Crystal record: BaCaGa4 (Pmmm)

BaCaGa4 was derived from BaCaAl4 (P2/m; itself made from BaSi2 by substitution) by replacing Al by Ga.

Structure relaxed by PBE in a DFT program. Relaxed separately: the machine-learned potential MACE-MPA-0.

Computing times, on virtual CPUs of a shared Intel Xeon (Granite Rapids) server
Method | k-points | One run
PBE | 8×8×5 | 47 s on 1 CPU
MACE-MPA-0 | n/a | under 1 s on 1 CPU
One run is the wall time to compute the 6-atom cell from scratch, at fixed geometry with those k-points, plus any analysis of its bands, orbitals and charges, which differs between methods.

The density of states is a broadened average over interpolated bands, and can be 20% or more from the value at the Fermi level itself.

The crystal is orthorhombic (Pmmm). Its primitive cell in POSCAR format:
BaCaGa4
1.0
0 -4.371 0
4.8412 0 0
0 0 7.5664
Ga Ca Ba
4 1 1
Direct
0.5 0.5 0.8376
0 0.5 0.673
0 0.5 0.327
0.5 0.5 0.1624
0 0 0
0.5 0 0.5

Formation energy (eV/atom): PBE gives −0.470, MACE-MPA-0 gives −0.471
Volume per atom (Å³): PBE gives 26.68, MACE-MPA-0 gives 26.33
Bulk modulus (GPa): MACE-MPA-0 gives 40
Density of states at E_F (states/eV per atom): PBE gives 0.49

It has no band gap in PBE.

At 0 K, MACE-MPA-0 finds no imaginary vibration in a supercell of 24 atoms.